Computed properties of Cu6SbAsS8 (Pm)

The starting structure is that of Cu3AsS4 (Pmn2_1), with half of the As replaced by Sb in one ordered arrangement.

The geometry is from PBE (VASP, 500 eV cutoff) under symmetry constraints. Single-point runs followed with rSCAN (VASP). Values from the machine-learned potential PET-OMAD-S follow a separate relaxation.

Computing times, on virtual CPUs of a shared server
Method | k-points | One run
PBE (VASP) | 5×4×5 | 3.8 min on 12 CPUs
rSCAN (VASP) | 5×4×5 | 11 min on 16 CPUs
PET-OMAD-S | n/a | under 1 s on 1 CPU
One run is the wall time to compute the 16-atom cell from scratch, at fixed geometry with those k-points, plus any analysis of its bands, orbitals and charges, which differs between methods.

The density of states is a broadened average over interpolated bands, and can be 20% or more from the value at the Fermi level itself. The formation energy's elemental references include the S8 molecule.

The crystal is monoclinic (Pm). Its primitive cell in extended XYZ format, in Å:
16
Lattice="0 0.0117 6.2534 7.5568 0 0 0 6.5487 -0.0001" pbc="T T T"
S 1.896 4.351 2.343
S 2 2.268 5.457
S 5.557 2.268 5.457
S 5.661 4.351 2.343
S 3.778 1.057 2.332
S 0 5.355 5.452
S 0 1.135 2.476
S 3.778 5.461 5.438
Cu 3.778 1.034 0.036
Cu 1.929 2.189 3.153
Cu 5.628 2.189 3.153
Cu 5.62 4.405 0.047
Cu 0 5.456 3.139
Cu 1.937 4.405 0.047
As 3.778 5.454 3.129
Sb 0 1.096 0.018

Method | Formation energy (eV/atom) | Volume per atom (Å³) | Bulk modulus (GPa) | Density of states within 0.4 eV of E_F (states/eV per atom)
PBE | −0.209 | 19.34 | n/a | 0.31
PET-OMAD-S | −0.246 | 18.33 | 79 | n/a
rSCAN | n/a | n/a | n/a | 0.25

It has no band gap in PBE, and the states at the Fermi level are mainly Cu d and S p.

At 0 K, PET-OMAD-S finds no imaginary vibration in a supercell of 64 atoms.